Relaxed structures: FeCo3Pd2

Films of FeCo3Pd2 with (11-20) faces were cut to different thicknesses. Each has the bulk's composition, and bare surfaces. The in-plane lattice was held at the bulk's, and all atoms relaxed.

FeCo3Pd2 (P3m1), spin-polarized, relaxed in PBEsol:
{"group": "P3m1", "cell": {"a": 2.606, "c": 12.398}, "sites": [["Co", "1a", 0, 0, 0.5926], ["Co", "1c", "2/3", "1/3", 0.0883], ["Co", "1c", "2/3", "1/3", 0.7421], ["Fe", "1a", 0, 0, 0.2433], ["Pd", "1a", 0, 0, 0.9153], ["Pd", "1c", "2/3", "1/3", 0.4185]]}

FeCo3Pd2 (P3m1), spin-polarized, relaxed in r2SCAN:
{"group": "P3m1", "cell": {"a": 2.659, "c": 12.373}, "sites": [["Co", "1a", 0, 0, 0.5925], ["Co", "1c", "2/3", "1/3", 0.0908], ["Co", "1c", "2/3", "1/3", 0.7417], ["Fe", "1a", 0, 0, 0.2417], ["Pd", "1a", 0, 0, 0.9157], ["Pd", "1c", "2/3", "1/3", 0.4176]]}

The (11-20) surface of FeCo3Pd2 (P3m1), 3.9 Å film, spin-polarized, relaxed in PBEsol:
18
Lattice="12.398 0 0 0 4.5136 0 0 0 15.6092" pbc="T T F"
Pd 1.04 2.324 6.418
Pd 7.231 3.712 6.408
Fe 9.407 2.254 6.614
Co 5.067 2.334 6.694
Co 3.188 3.685 6.692
Co 11.253 3.751 6.677
Co 5.102 0.04 7.805
Pd 1.019 0.075 7.805
Co 3.164 1.456 7.805
Pd 7.261 1.452 7.805
Co 11.347 1.567 7.805
Fe 9.315 4.423 7.805
Co 5.067 2.334 8.915
Co 3.188 3.685 8.917
Co 11.253 3.751 8.932
Fe 9.407 2.254 8.995
Pd 1.04 2.324 9.191
Pd 7.231 3.712 9.201

The (11-20) surface of FeCo3Pd2 (P3m1), 3.9 Å film, spin-polarized, relaxed in r2SCAN:
18
Lattice="12.3719 0 0 0 4.6055 0 0 0 15.6092" pbc="T T F"
Pd 1.049 2.325 6.406
Pd 7.228 3.853 6.387
Fe 9.296 2.357 6.582
Co 5.093 2.454 6.654
Co 3.157 3.716 6.65
Co 11.319 3.706 6.675
Co 5.047 0.044 7.805
Pd 1.052 0.061 7.805
Co 3.206 1.513 7.805
Pd 7.215 1.528 7.805
Co 11.2 1.506 7.805
Fe 9.342 4.581 7.805
Co 11.319 3.706 8.934
Fe 9.296 2.357 9.028
Co 5.093 2.454 8.956
Co 3.157 3.716 8.959
Pd 1.049 2.325 9.203
Pd 7.228 3.853 9.222

The (11-20) surface of FeCo3Pd2 (P3m1), 5.2 Å film, spin-polarized, relaxed in PBEsol:
24
Lattice="12.398 0 0 0 4.5136 0 0 0 16.9138" pbc="T T F"
Pd 1.05 2.285 6.38
Pd 7.228 3.784 6.366
Fe 9.37 2.361 6.663
Co 5.088 2.401 6.794
Co 3.176 3.65 6.795
Co 11.332 3.599 6.827
Co 11.271 1.411 7.743
Pd 1.037 0.041 7.774
Fe 9.326 0.001 7.792
Co 5.095 0.062 7.779
Co 3.175 1.457 7.776
Pd 7.24 1.515 7.755
Pd 1.037 2.298 9.139
Co 5.095 2.319 9.135
Fe 9.326 2.258 9.121
Co 3.175 3.714 9.137
Co 11.271 3.668 9.171
Pd 7.24 3.772 9.159
Co 5.088 0.144 10.12
Co 11.332 1.343 10.087
Co 3.176 1.393 10.118
Fe 9.37 0.104 10.251
Pd 1.05 0.028 10.534
Pd 7.228 1.528 10.548

The (11-20) surface of FeCo3Pd2 (P3m1), 5.2 Å film, spin-polarized, relaxed in r2SCAN:
24
Lattice="12.3719 0 0 0 4.6055 0 0 0 16.9138" pbc="T T F"
Pd 1.05 2.336 6.362
Pd 7.237 3.848 6.358
Fe 9.321 2.365 6.577
Co 5.1 2.469 6.775
Co 3.146 3.739 6.786
Co 11.315 3.676 6.808
Co 3.177 1.505 7.741
Pd 7.228 1.521 7.741
Co 11.225 1.476 7.712
Pd 1.027 0.069 7.776
Co 5.068 0.056 7.761
Fe 9.338 4.571 7.823
Fe 9.338 2.269 9.091
Pd 1.027 2.372 9.137
Co 5.068 2.358 9.153
Co 3.177 3.808 9.173
Pd 7.228 3.824 9.172
Co 11.225 3.779 9.202
Co 5.1 0.167 10.138
Co 3.146 1.437 10.128
Co 11.315 1.373 10.106
Fe 9.321 0.063 10.337
Pd 1.05 0.033 10.551
Pd 7.237 1.545 10.556

The (11-20) surface of FeCo3Pd2 (P3m1), 6.5 Å film, spin-polarized, relaxed in PBEsol:
30
Lattice="12.398 0 0 0 4.5136 0 0 0 18.2184" pbc="T T F"
Pd 1.033 2.282 6.393
Pd 7.26 3.755 6.367
Fe 9.408 2.308 6.643
Co 5.09 2.397 6.775
Co 3.18 3.665 6.77
Co 11.302 3.662 6.786
Pd 1.044 0.04 7.728
Pd 7.244 1.488 7.715
Co 5.066 0.045 7.827
Co 3.186 1.485 7.832
Co 11.271 1.458 7.832
Fe 9.337 4.484 7.827
Pd 1.037 2.281 9.109
Co 5.07 2.255 9.109
Fe 9.328 2.262 9.109
Co 11.314 3.743 9.109
Co 3.183 3.786 9.109
Pd 7.193 3.752 9.109
Co 5.066 0.045 10.391
Co 3.186 1.485 10.387
Co 11.271 1.458 10.386
Fe 9.337 4.484 10.392
Pd 1.044 0.04 10.49
Pd 7.244 1.488 10.503
Co 5.09 2.397 11.444
Co 3.18 3.665 11.449
Co 11.302 3.662 11.433
Fe 9.408 2.308 11.576
Pd 1.033 2.282 11.825
Pd 7.26 3.755 11.851

The (11-20) surface of FeCo3Pd2 (P3m1), 6.5 Å film, spin-polarized, relaxed in r2SCAN:
30
Lattice="12.3719 0 0 0 4.6055 0 0 0 18.2184" pbc="T T F"
Pd 7.225 3.839 6.325
Pd 1.068 2.322 6.367
Fe 9.337 2.343 6.56
Co 11.32 3.689 6.749
Co 3.149 3.757 6.746
Co 5.111 2.459 6.757
Pd 1.034 0.063 7.725
Pd 7.239 1.514 7.697
Co 5.039 0.052 7.811
Co 3.197 1.538 7.82
Co 11.217 1.481 7.774
Fe 9.341 4.553 7.767
Co 5.072 2.295 9.109
Fe 9.35 2.324 9.109
Pd 1.013 2.35 9.109
Pd 7.183 3.828 9.109
Co 11.232 3.821 9.109
Co 3.173 3.852 9.109
Co 5.039 0.052 10.407
Co 3.197 1.538 10.399
Co 11.217 1.481 10.444
Pd 1.034 0.063 10.494
Pd 7.239 1.514 10.521
Fe 9.341 4.553 10.451
Co 5.111 2.459 11.461
Co 11.32 3.689 11.469
Co 3.149 3.757 11.473
Fe 9.337 2.343 11.659
Pd 1.068 2.322 11.851
Pd 7.225 3.839 11.894

The (11-20) surface of FeCo3Pd2 (P3m1), 7.8 Å film, spin-polarized, relaxed in PBEsol:
36
Lattice="12.398 0 0 0 4.5136 0 0 0 19.523" pbc="T T F"
Pd 1.059 2.279 6.347
Pd 7.234 3.774 6.331
Fe 9.362 2.329 6.656
Co 5.092 2.388 6.811
Co 3.188 3.676 6.801
Co 11.322 3.565 6.894
Pd 1.051 0.043 7.726
Pd 7.24 1.497 7.715
Co 5.073 0.046 7.839
Co 11.273 1.391 7.802
Co 3.186 1.488 7.823
Fe 9.335 4.504 7.818
Pd 1.044 2.283 9.057
Fe 9.362 2.296 9.121
Pd 7.208 3.762 9.076
Co 5.061 2.279 9.152
Co 3.181 3.779 9.156
Co 11.31 3.758 9.217
Co 11.31 1.501 10.306
Co 5.061 0.022 10.371
Fe 9.362 0.039 10.402
Co 3.181 1.522 10.367
Pd 7.208 1.505 10.447
Pd 1.044 0.026 10.466
Fe 9.335 2.248 11.705
Co 5.073 2.303 11.684
Co 11.273 3.647 11.721
Co 3.186 3.745 11.7
Pd 1.051 2.3 11.797
Pd 7.24 3.754 11.808
Co 11.322 1.308 12.629
Co 5.092 0.131 12.712
Co 3.188 1.419 12.722
Fe 9.362 0.073 12.867
Pd 1.059 0.022 13.176
Pd 7.234 1.517 13.192

The (11-20) surface of FeCo3Pd2 (P3m1), 7.8 Å film, spin-polarized, relaxed in r2SCAN:
36
Lattice="12.3719 0 0 0 4.6055 0 0 0 19.523" pbc="T T F"
Pd 1.089 2.307 6.299
Pd 7.205 3.851 6.28
Fe 9.315 2.346 6.512
Co 5.113 2.463 6.812
Co 11.325 3.588 6.829
Co 3.15 3.743 6.786
Pd 1.036 0.059 7.72
Pd 7.248 1.527 7.69
Fe 9.324 4.546 7.702
Co 5.048 0.065 7.841
Co 11.213 1.405 7.759
Co 3.193 1.528 7.828
Pd 1.01 2.349 9.041
Fe 9.397 2.381 9.034
Pd 7.222 3.84 9.065
Co 5.05 2.337 9.171
Co 3.158 3.863 9.165
Co 11.251 3.857 9.178
Co 11.251 1.555 10.345
Co 5.05 0.035 10.352
Co 3.158 1.56 10.358
Pd 1.01 0.047 10.482
Fe 9.397 0.078 10.489
Pd 7.222 1.537 10.458
Co 5.048 2.368 11.682
Co 3.193 3.83 11.695
Fe 9.324 2.243 11.821
Pd 1.036 2.362 11.803
Co 11.213 3.708 11.764
Pd 7.248 3.83 11.833
Co 5.113 0.16 12.711
Co 11.325 1.285 12.694
Co 3.15 1.44 12.737
Fe 9.315 0.043 13.011
Pd 1.089 0.004 13.224
Pd 7.205 1.548 13.243
